Crystal record: TiZnGe (P-6m2)

This crystal was modelled from TiZnGa (P-6m2) by replacing Ga by Ge.

How was it computed?
r2SCAN: meta-GGA DFT (our DFT code), gave the structure
HSE06: hybrid DFT (our DFT code), relaxed for itself

Computing times, on virtual CPUs of a shared AMD EPYC server
Method | k-points | One run
r2SCAN (our DFT code) | 11×11×14 | 31 s on 1 CPU
MS2 (GPAW) | 11×11×14 | not given
HSE06 (our DFT code) | 9×9×11 | 25 s on 4 CPUs
HSEsol (our DFT code) | 9×9×11 | 25 s on 4 CPUs
PBEsol+DMFT (w2dynamics) | 20×18×18 | not given
One run is the wall time to compute the 3-atom cell from scratch, at fixed geometry with those k-points, plus any analysis of its bands, orbitals and charges, which differs between methods. DMFT's k-points and times are for primitive cells, which can have fewer atoms, and one run covers its bands and all the iterations of its loop.

A machine-learned potential finds that this structure, once disturbed, distorts and gains at least 46 meV per atom. The plasma energy is the unscreened one, from the bands' slopes on the Fermi surface, which was sampled on a fine grid of its own, and not on the k-mesh. It is not the plasmon's energy, which is shifted by transitions between bands. Among metals that have been measured, Drude fits to optical data mostly come within 10% of such values for simple and noble metals. They are up to about 40% lower for transition metals and their compounds, and lower still for strongly correlated ones. The mean over directions is a root mean square, and can be far from the value in any one direction: here the values in the basal plane and along c differ by a factor of up to 1.5. The product ρλ of resistivity and mean free path follows from the Fermi surface alone, which was sampled on a fine grid of its own, and not on the k-mesh. It assumes one mean free path λ for all electrons, and gives neither ρ nor λ by itself. The smaller it is, the less resistivity a thin film's or wire's surfaces add. As a guide to real films it is rough: among metals that have been measured, fits to resistivity against thickness match it for some, and are larger for most, at times tenfold. The mean over directions is a harmonic one, and can be far from the value in any one direction: here the values in the basal plane and along c differ by a factor of up to 2.1. HSE06 tends to make a metal's bands too wide and its moments too large, so a GGA is often nearer to measurement.

What does the calculation predict?
Property | Method and value
Formation energy (eV/atom) | r2SCAN gives −0.218, HSE06 gives −0.176
Volume per atom (Å³) | r2SCAN gives 15.17, HSE06 gives 15.22
Drude plasma energy (mean over directions), in eV | r2SCAN gives 4.10
Resistivity times mean free path, ρλ (mean over directions), in 10⁻¹⁶ Ω m² | r2SCAN gives 12.2

It has no band gap in r2SCAN, and the states at the Fermi level are mainly Ti d. It has none in HSE06 or HSEsol either. Dynamical mean-field theory (PBEsol+DMFT in w2dynamics; U = 3.7 eV and J = 0.57 eV on Ti d) describes the paramagnet at 600 K. Such results depend on U and J. The paramagnet is a Fermi liquid. It has a mass enhancement of 1.3 and no large unscreened d moment.

What is known of its stability?
At 0 K, r2SCAN finds no imaginary vibration at the zone centre, though HSE06 finds it unstable against strain.

Where are the atoms?
The crystal is hexagonal (P-6m2). Its primitive cell in POSCAR format:
TiZnGe
1.0
4.1863 0 0
-2.0931 3.6254 0
0 0 2.9978
Ti Zn Ge
1 1 1
Direct
0 0 0
0.3333 0.6667 0.5
0.6667 0.3333 0.5